Computed properties of RbHg2InSe4 (I222)

RbHg2InSe4 was derived from CsHg2InSe4 (I222) by replacing Cs by Rb.

Structure relaxed by r2SCAN in our DFT code. Relaxed separately: the hybrid HSE06 (VASP) and PBEsol (our DFT code).

Computing times, on virtual CPUs of a shared AMD EPYC server
Method | k-points | One run
r2SCAN (our DFT code) | 5×5×5 | 2 min on 1 CPU
PBEsol (our DFT code) | 5×5×5 | 67 s on 1 CPU
r2SCAN+rVV10 (our DFT code) | 5×5×5 | 86 s on 1 CPU
RS-DDH (VASP) | 3×3×3 | not given
HSE06 (VASP) | 3×3×3 | not given
One run is the wall time to compute the 8-atom cell from scratch, at fixed geometry with those k-points, plus any analysis of its bands, orbitals and charges, which differs between methods. One run of RS-DDH (VASP) leaves out the run for its permittivity. Semilocal runs correct the energies, forces and stresses of HSE06 (VASP) for a coarse k-mesh, and a single run's time leaves them out.

Spin-orbit coupling is left out of the properties listed below, though the crystal holds Hg. The HSE06 k-mesh is coarse, which can put its gap about 0.05 eV off.

data_RbHg2InSe4
_symmetry_space_group_name_H-M 'I222'
_symmetry_Int_Tables_number 23
_cell_length_a 6.94
_cell_length_b 8.33
_cell_length_c 9.046
_cell_angle_alpha 90
_cell_angle_beta 90
_cell_angle_gamma 90
loop_
_atom_site_label
_atom_site_fract_x
_atom_site_fract_y
_atom_site_fract_z
Se1 0.2167 0.1808 0.3325
In1 0 0 0.5
Rb1 0 0 0
Hg1 0 0.5 0.1769

Rb has 8 Se at 3.64 to 3.68 Å; In has 4 Se at 2.61 Å.

Property | Method and value
Band gap (eV) | r2SCAN gives 1.78, HSE06 gives 2.37, PBEsol gives 1.36
Formation energy (eV/atom) | r2SCAN gives −0.699, HSE06 gives −0.674, PBEsol gives −0.539
Volume per atom (Å³) | r2SCAN gives 32.69, HSE06 gives 33.81, PBEsol gives 31.17
Mean static permittivity | r2SCAN gives 8.5, PBEsol gives 10.1
Bulk modulus (GPa) | PBEsol gives 18
Harmonic-mean electron mass (m_e) | r2SCAN gives 0.283, PBEsol gives 0.263

In r2SCAN the gap is indirect; the valence edge is mainly Se p.

At 0 K, r2SCAN finds no imaginary vibration at the zone centre.